Relaxed structures: TaS2

In TaS2, every S atom was replaced by Se or Te. Each began in the structure of TaS2, and the atoms and the lattice relaxed within its symmetry.

TaTe2 (P63/mmc), relaxed in PBE+D3(BJ) (GPAW):
{"group": "P6_3/mmc", "cell": {"a": 3.637, "c": 13.12}, "sites": [["Ta", "2b", 0, 0, 0.25], ["Te", "4f", "1/3", "2/3", 0.1109]]}
